Relaxed structures: Al2PAs

Films of Al2PAs with (110) faces were cut to different thicknesses. Each has the bulk's composition, and bare surfaces. The in-plane lattice was held at the bulk's, and all atoms relaxed.

The (110) surface of Al2PAs (I-42d), 3.9 Å film, relaxed in HSE06:
8
Lattice="6.8284 0 0 -2.2715 6.4395 0 0 0 15.0618" pbc="T T F"
As -0.949 3.091 6.269
P 1.327 6.306 6.438
Al 5.494 0.919 7.279
Al 0.967 4.173 7.286
Al 2.079 0.919 7.782
Al 4.381 4.173 7.776
P -2.087 6.306 8.623
As 2.465 3.091 8.793

The (110) surface of Al2PAs (I-42d), 3.9 Å film, relaxed in PBEsol:
8
Lattice="6.8204 0 0 -2.2688 6.432 0 0 0 15.0618" pbc="T T F"
As -0.939 3.082 6.254
P 1.331 6.294 6.423
Al 5.48 0.925 7.301
Al 0.959 4.172 7.308
Al 2.07 0.925 7.761
Al 4.369 4.172 7.754
P -2.079 6.294 8.639
As 2.471 3.082 8.808

The (110) surface of Al2PAs (I-42d), 3.9 Å film, relaxed in r2SCAN:
8
Lattice="6.828 -0.0003 0 -2.2716 6.4391 0 0 0 15.0618" pbc="T T F"
As -0.95 3.091 6.278
P 1.327 6.306 6.442
Al 5.494 0.919 7.276
Al 0.967 4.172 7.281
Al 2.08 0.919 7.786
Al 4.381 4.172 7.781
P -2.087 6.306 8.62
As 2.464 3.09 8.784

The (110) surface of Al2PAs (I-42d), 5.9 Å film, relaxed in HSE06:
12
Lattice="6.8284 0 0 -2.2715 6.4395 0 0 0 17.0317" pbc="T T F"
As 5.666 3.227 6.291
P 1.163 6.432 6.414
Al 5.512 0.897 6.941
Al 0.973 4.176 6.895
Al 2.444 0.632 8.499
As 2.443 3.103 8.516
Al 4.774 3.924 8.532
P -2.121 6.333 8.516
Al 5.545 0.944 10.091
Al 0.943 4.133 10.137
P -1.122 3.203 10.617
As 3.398 0.023 10.741

The (110) surface of Al2PAs (I-42d), 5.9 Å film, relaxed in PBEsol:
12
Lattice="6.8204 0 0 -2.2688 6.432 0 0 0 17.0317" pbc="T T F"
As 5.649 3.229 6.278
P 1.154 6.431 6.401
Al 0.965 4.172 6.911
Al 5.5 0.901 6.957
Al 2.457 0.618 8.5
As 2.452 3.091 8.516
Al 4.786 3.909 8.531
P -2.108 6.318 8.516
Al 5.531 0.946 10.075
Al 0.938 4.134 10.121
P -1.129 3.205 10.631
As 3.385 0.03 10.754

The (110) surface of Al2PAs (I-42d), 5.9 Å film, relaxed in r2SCAN:
12
Lattice="6.828 -0.0003 0 -2.2716 6.4391 0 0 0 17.0317" pbc="T T F"
As 5.668 3.225 6.294
P 1.165 6.431 6.416
Al 5.513 0.897 6.934
Al 0.973 4.174 6.889
Al 2.442 0.636 8.499
As 2.439 3.106 8.516
Al 4.769 3.924 8.532
P -2.123 6.334 8.516
Al 5.545 0.941 10.097
Al 0.944 4.133 10.143
P -1.121 3.201 10.616
As 3.4 0.021 10.738

The (110) surface of Al2PAs (I-42d), 7.9 Å film, relaxed in HSE06:
16
Lattice="6.8284 0 0 -2.2715 6.4395 0 0 0 19.0016" pbc="T T F"
As 5.666 3.227 6.3
P 1.16 6.436 6.369
Al 0.929 4.218 6.997
Al 5.45 0.929 7.055
Al 2.361 0.693 8.347
Al 4.71 3.97 8.44
As 2.391 3.14 8.579
P -2.162 6.363 8.557
P -1.026 3.143 10.445
As 1.255 6.36 10.423
Al 5.846 0.75 10.562
Al 1.226 3.913 10.655
Al 4.314 4.149 11.947
Al 2.065 0.999 12.004
P 2.296 3.217 12.633
As 6.802 0.007 12.701

The (110) surface of Al2PAs (I-42d), 7.9 Å film, relaxed in PBEsol:
16
Lattice="6.8204 0 0 -2.2688 6.432 0 0 0 19.0016" pbc="T T F"
As 5.653 3.227 6.294
P 3.422 0 6.351
Al 0.92 4.22 7.025
Al 5.431 0.936 7.082
Al 2.365 0.686 8.34
Al 4.715 3.96 8.442
As 2.396 3.131 8.59
P -2.152 6.351 8.561
P -1.018 3.135 10.44
As 1.262 6.347 10.411
Al 5.849 0.744 10.56
Al 1.231 3.902 10.662
Al 4.297 4.152 11.92
Al 2.054 1.004 11.976
As 6.787 0.011 12.708
P 2.288 3.216 12.65

The (110) surface of Al2PAs (I-42d), 7.9 Å film, relaxed in r2SCAN:
16
Lattice="6.828 -0.0003 0 -2.2716 6.4391 0 0 0 19.0016" pbc="T T F"
As 5.666 3.226 6.305
P 1.16 6.436 6.374
Al 5.455 0.928 7.041
Al 0.931 4.214 6.985
Al 2.362 0.695 8.352
Al 4.706 3.969 8.441
As 2.388 3.142 8.571
P -2.164 6.364 8.552
P -1.028 3.145 10.449
As 1.252 6.361 10.431
Al 5.842 0.75 10.561
Al 1.226 3.915 10.65
Al 2.067 0.995 12.017
Al 4.319 4.147 11.961
P 2.296 3.216 12.628
As 6.802 0.007 12.696

The (110) surface of Al2PAs (I-42d), 9.8 Å film, relaxed in HSE06:
20
Lattice="6.8284 0 0 -2.2715 6.4395 0 0 0 20.9715" pbc="T T F"
As 5.634 3.251 6.316
P 3.398 0.017 6.389
Al 5.43 0.944 7.02
Al 0.905 4.232 6.978
Al 2.349 0.698 8.393
As 2.388 3.145 8.532
Al 4.698 3.98 8.482
P -2.175 6.369 8.504
Al 5.8 0.78 10.434
P -1.068 3.172 10.486
Al 1.201 3.931 10.537
As 1.197 6.401 10.486
As -2.164 6.361 12.439
P 2.377 3.152 12.467
Al 4.645 3.904 12.49
Al 2.402 0.772 12.579
Al 5.417 0.958 13.994
Al 0.924 4.224 13.951
P 3.393 0.009 14.582
As 5.644 3.265 14.656

The (110) surface of Al2PAs (I-42d), 9.8 Å film, relaxed in PBEsol:
20
Lattice="6.8204 0 0 -2.2688 6.432 0 0 0 20.9715" pbc="T T F"
As 5.618 3.253 6.31
P 3.385 0.023 6.377
Al 5.411 0.952 7.047
Al 0.893 4.234 7.005
Al 2.353 0.691 8.393
As 2.394 3.136 8.537
Al 4.703 3.971 8.485
P -2.166 6.356 8.505
Al 5.799 0.775 10.432
P -1.062 3.164 10.486
Al 1.205 3.922 10.54
As 1.198 6.392 10.486
As -2.154 6.347 12.434
P 2.382 3.144 12.466
Al 4.648 3.892 12.487
Al 2.407 0.767 12.579
Al 0.91 4.228 13.925
Al 5.4 0.965 13.967
P 3.38 0.016 14.594
As 5.628 3.268 14.662

The (110) surface of Al2PAs (I-42d), 9.8 Å film, relaxed in r2SCAN:
20
Lattice="6.828 -0.0003 0 -2.2716 6.4391 0 0 0 20.9715" pbc="T T F"
As 5.635 3.249 6.319
P 3.4 0.016 6.392
Al 5.435 0.942 7.01
Al 0.907 4.229 6.968
Al 2.35 0.7 8.394
As 2.384 3.146 8.53
Al 4.694 3.979 8.481
P -2.176 6.37 8.503
Al 5.797 0.779 10.436
P -1.069 3.173 10.486
Al 1.2 3.933 10.536
As 1.196 6.401 10.486
As -2.167 6.363 12.442
P 2.375 3.152 12.468
Al 4.643 3.907 12.491
Al 2.4 0.771 12.577
Al 5.42 0.957 14.003
Al 0.926 4.22 13.962
P 3.394 0.008 14.58
As 5.645 3.263 14.652
